Triclinic Mg3ZnGa2P2N8 from first principles

This crystal was derived from Mg2GaPN4 (Pmn21) by replacing 25% of the Mg by Zn in an ordered pattern.

How was it computed?
We optimised the atoms and lattice with plane-wave HSE06. We then ran the hybrid DD-r2SCANH+SOC on the result. For comparison we relaxed it with r2SCAN.

Computing times, on virtual CPUs of a shared AMD EPYC server
Method | k-points | One run
HSE06 | 3×3×3 | 1.8 min on 1 CPU
r2SCAN | 4×5×5 | 2.4 min on 1 CPU
r2SCAN+D3(BJ)-ATM | 4×5×5 | 75 s on 1 CPU
DD-r2SCANH+SOC | 3×3×3 | 4.8 min on 4 CPUs
One run is the wall time to compute the 16-atom cell from scratch, at fixed geometry with those k-points, plus any analysis of its bands, orbitals and charges, which differs between methods. One run of DD-r2SCANH+SOC leaves out the run for its permittivity. Semilocal runs correct the energies, forces and stresses of HSE06 for a coarse k-mesh, and a single run's time leaves them out.

The formation energy's elemental references include orthorhombic P. DD-r2SCANH is a dielectric-dependent global hybrid on r2SCAN, whose share of exact exchange is 1/ε∞. By the cell's electronic permittivity in r2SCAN, 1/ε∞ is 22.1%. The HSE06 k-mesh is coarse, which can put its gap about 0.05 eV off.

What does the calculation predict?
Property | HSE06 | r2SCAN | DD-r2SCANH+SOC
Band gap (eV) | 3.96 | 3.00 | 4.76
Formation energy (eV/atom) | −0.779 | −0.877 | n/a
Volume per atom (Å³) | 10.87 | 10.88 | n/a
Bulk modulus (GPa) | 179 | 177 | n/a
Harmonic-mean electron mass (m_e) | 0.325 | 0.317 | n/a
Harmonic-mean hole mass (m_e) | 1.29 | 1.34 | n/a

In HSE06 the gap is direct.

What is known of its stability?
At 0 K, PBEsol in a DFT program finds no imaginary vibration at the zone centre.

Where are the atoms?
The crystal is triclinic (P1). Its primitive cell in extended XYZ format, in Å:
16
Lattice="6.115 -0.0035 -0.0024 -0.0033 5.5966 0.0011 -0.002 0.001 5.0805" pbc="T T T"
N 0.006 3.402 4.508
N 3.056 2.192 1.972
N 0.003 1.922 1.684
N 3.034 3.684 4.221
N 1.361 1.036 4.622
N 1.691 4.542 2.066
N 4.746 1.061 4.62
N 4.42 4.542 2.085
Zn 1.513 4.644 0.028
Mg 1.54 0.941 2.542
Mg 4.598 4.647 5.079
Mg 4.574 0.954 2.541
P -0.001 1.871 0.05
P 3.053 3.72 2.576
Ga 0.005 3.615 2.57
Ga 3.049 1.987 0.033